Trigonal Li4CuBr5 from first principles

The starting structure is a calculated one from the Alexandria database (agm006125175).

Our DFT code relaxed the cell in r2SCAN, with our DFT code's soft PAW datasets, plane waves to 500 eV, Gaussian smearing of 0.02 eV. That geometry also served for the hybrid HSE06 (our DFT code). A copy was also relaxed with PBEsol (our DFT code).

Computing times, on virtual CPUs of a shared AMD EPYC server
Method | k-points | One run
r2SCAN (our DFT code) | 7×7×7 | 89 s on 1 CPU
PBEsol (our DFT code) | 7×7×7 | 54 s on 1 CPU
r2SCAN+D4 (VASP) | 7×7×7 | not given
TASK (VASP) | 7×7×7 | not given
HSE06 (our DFT code) | 4×4×4 | 75 s on 2 CPUs
B3PW91 (VASP) | 4×4×4 | not given
One run is the wall time to compute the 10-atom cell from scratch, at fixed geometry with those k-points, plus any analysis of its bands, orbitals and charges, which differs between methods.

The formation energy's elemental references include the Br2 molecule.

The crystal is trigonal (R3m). Its primitive cell in extended XYZ format, in Å:
10
Lattice="-4.0979 0 0 2.0489 -3.5489 0 2.0489 1.183 16.7522" pbc="T T T"
Li 0 0 0.001
Li 0 -2.366 6.801
Li 2.049 -1.183 13.367
Li -2.049 -1.183 3.399
Cu 0 0 10.098
Br 0 -2.366 14.221
Br 0 -2.366 4.266
Br 2.049 -1.183 10.833
Br -2.049 -1.183 0.867
Br 0 0 7.634

Li has 4 Br at 2.51 to 2.54 Å; Cu has 4 Br at 2.46 to 2.48 Å.

Property | r2SCAN | HSE06 | PBEsol
Band gap (eV) | 2.04 | 3.37 | 1.59
Formation energy (eV/atom) | −1.547 | n/a | −1.385
Volume per atom (Å³) | 24.36 | n/a | 23.75
Bulk modulus (GPa) | n/a | n/a | 25
Harmonic-mean electron mass (m_e) | 0.378 | n/a | 0.331
Harmonic-mean hole mass (m_e) | 1.22 | n/a | 0.98

In r2SCAN the gap is direct; the valence edge is mainly Cu d and Br p; the conduction edge is mainly Cu s, Li s and Br s.

At 0 K, r2SCAN finds a vibration that is very soft or unstable.